Relaxed structures: TiO2

Films of TiO2 with (001) faces were cut to different thicknesses. Each has the bulk's composition, and bare surfaces. The in-plane lattice was held at the bulk's, and all atoms relaxed.

The (001) surface of TiO2 (Pnma), 18.1 Å film, relaxed in PBEsol (VASP):
24
Lattice="5.911 0 0 0 3.7186 0 0 0 29.5953" pbc="T T F"
O 3.044 0.93 6.406
Ti 3.025 2.789 6.981
O 1.572 2.789 8.014
O 4.477 2.789 8.061
Ti 0.064 2.789 9.046
O 0.205 0.93 9.539
O 5.678 2.789 11.006
Ti 5.853 0.93 11.501
O 1.442 0.93 12.448
O 4.395 0.93 12.621
Ti 2.898 0.93 13.572
O 2.703 2.789 14.064
O 3.208 0.93 15.531
Ti 3.013 2.789 16.023
O 1.516 2.789 16.974
O 4.469 2.789 17.147
Ti 0.058 2.789 18.094
O 0.233 0.93 18.589
O 5.706 2.789 20.056
Ti 5.847 0.93 20.549
O 1.434 0.93 21.534
O 4.339 0.93 21.582
Ti 2.887 0.93 22.615
O 2.867 2.789 23.189
